Relaxed structures: GaTe

In GaTe, one Ga atom in 16 was replaced by Co or Ni. All runs used one cell of 32 atoms, in which the atoms and the lattice relaxed.

Co substituting for Ga in GaTe (P63/mmc), 1 in 16, spin-polarized, relaxed in r2SCAN+D3(BJ):
{"group": "P3m1", "cell": {"a": 8.162, "c": 16.704}, "sites": [["Co", "1a", 0, 0, 0.1682], ["Ga", "1a", 0, 0, 0.3127], ["Ga", "1c", "2/3", "1/3", 0.6781], ["Ga", "1c", "2/3", "1/3", 0.8236], ["Ga", "3d", 0.0013, 0.5007, 0.1767], ["Ga", "3d", 0.1669, 0.3338, 0.6784], ["Ga", "3d", 0.1669, 0.3339, 0.8236], ["Ga", "3d", 0.5004, 0.0008, 0.3221], ["Te", "1a", 0, 0, 0.604], ["Te", "1a", 0, 0, 0.8977], ["Te", "1c", "2/3", "1/3", 0.1044], ["Te", "1c", "2/3", "1/3", 0.3974], ["Te", "3d", 0, 0.5, 0.8985], ["Te", "3d", 0.0002, 0.5001, 0.6032], ["Te", "3d", 0.164, 0.3281, 0.1086], ["Te", "3d", 0.1643, 0.3287, 0.3935]]}

Co substituting for Ga in GaTe (P63/mmc), 1 in 16, spin-polarized, relaxed in rVV10:
{"group": "P3m1", "cell": {"a": 8.328, "c": 16.691}, "sites": [["Co", "1a", 0, 0, 0.1646], ["Ga", "1a", 0, 0, 0.3094], ["Ga", "1c", "2/3", "1/3", 0.6764], ["Ga", "1c", "2/3", "1/3", 0.8253], ["Ga", "3d", 0.0006, 0.5003, 0.325], ["Ga", "3d", 0.0012, 0.5006, 0.1762], ["Ga", "3d", 0.1671, 0.3342, 0.6765], ["Ga", "3d", 0.1672, 0.3343, 0.825], ["Te", "1a", 0, 0, 0.6006], ["Te", "1a", 0, 0, 0.9005], ["Te", "1c", "2/3", "1/3", 0.1017], ["Te", "1c", "2/3", "1/3", 0.4012], ["Te", "3d", 0.0001, 0.5001, 0.9021], ["Te", "3d", 0.0002, 0.5001, 0.5993], ["Te", "3d", 0.1623, 0.3245, 0.1057], ["Te", "3d", 0.1631, 0.3262, 0.3969]]}

Co substituting for Ga in GaTe (P63/mmc), 1 in 16, spin-polarized, relaxed in HSE06+D3(BJ):
{"group": "P3m1", "cell": {"a": 8.081, "c": 16.22}, "sites": [["Co", "1a", 0, 0, 0.1665], ["Ga", "1a", 0, 0, 0.3176], ["Ga", "1c", "2/3", "1/3", 0.6759], ["Ga", "1c", "2/3", "1/3", 0.8256], ["Ga", "3d", 0.0022, 0.5011, 0.1747], ["Ga", "3d", 0.1671, 0.3342, 0.6763], ["Ga", "3d", 0.1671, 0.3342, 0.8256], ["Ga", "3d", 0.5002, 0.0003, 0.324], ["Te", "1a", 0, 0, 0.5997], ["Te", "1a", 0, 0, 0.9017], ["Te", "1c", "2/3", "1/3", 0.1007], ["Te", "1c", "2/3", "1/3", 0.4013], ["Te", "3d", 0.0002, 0.5001, 0.5985], ["Te", "3d", 0.1649, 0.3298, 0.3988], ["Te", "3d", 0.1657, 0.3315, 0.1028], ["Te", "3d", 0.5, 0.0001, 0.903]]}

Ni substituting for Ga in GaTe (P63/mmc), 1 in 16, relaxed in r2SCAN+D3(BJ):
{"group": "P3m1", "cell": {"a": 8.141, "c": 16.681}, "sites": [["Ga", "1a", 0, 0, 0.3012], ["Ga", "1c", "2/3", "1/3", 0.678], ["Ga", "1c", "2/3", "1/3", 0.8238], ["Ga", "3d", 0.1669, 0.3338, 0.6785], ["Ga", "3d", 0.1669, 0.3338, 0.8238], ["Ga", "3d", 0.5009, 0.0017, 0.324], ["Ga", "3d", 0.5009, 0.0018, 0.1789], ["Ni", "1a", 0, 0, 0.1614], ["Te", "1a", 0, 0, 0.6038], ["Te", "1a", 0, 0, 0.8984], ["Te", "1c", "2/3", "1/3", 0.1033], ["Te", "1c", "2/3", "1/3", 0.4001], ["Te", "3d", 0, 0.5, 0.8992], ["Te", "3d", 0.0005, 0.5002, 0.6029], ["Te", "3d", 0.1612, 0.3224, 0.3911], ["Te", "3d", 0.163, 0.326, 0.1115]]}

Ni substituting for Ga in GaTe (P63/mmc), 1 in 16, relaxed in rVV10:
{"group": "P3m1", "cell": {"a": 8.32, "c": 16.659}, "sites": [["Ga", "1a", 0, 0, 0.3012], ["Ga", "1c", "2/3", "1/3", 0.6762], ["Ga", "1c", "2/3", "1/3", 0.8254], ["Ga", "3d", 0.1671, 0.3341, 0.6766], ["Ga", "3d", 0.1671, 0.3342, 0.8254], ["Ga", "3d", 0.5002, 0.0004, 0.1775], ["Ga", "3d", 0.5002, 0.0004, 0.3263], ["Ni", "1a", 0, 0, 0.1589], ["Te", "1a", 0, 0, 0.6004], ["Te", "1a", 0, 0, 0.9013], ["Te", "1c", "2/3", "1/3", 0.1009], ["Te", "1c", "2/3", "1/3", 0.4034], ["Te", "3d", 0, 0.5, 0.9027], ["Te", "3d", 0.0006, 0.5003, 0.5991], ["Te", "3d", 0.1609, 0.3219, 0.3952], ["Te", "3d", 0.1625, 0.3249, 0.1079]]}
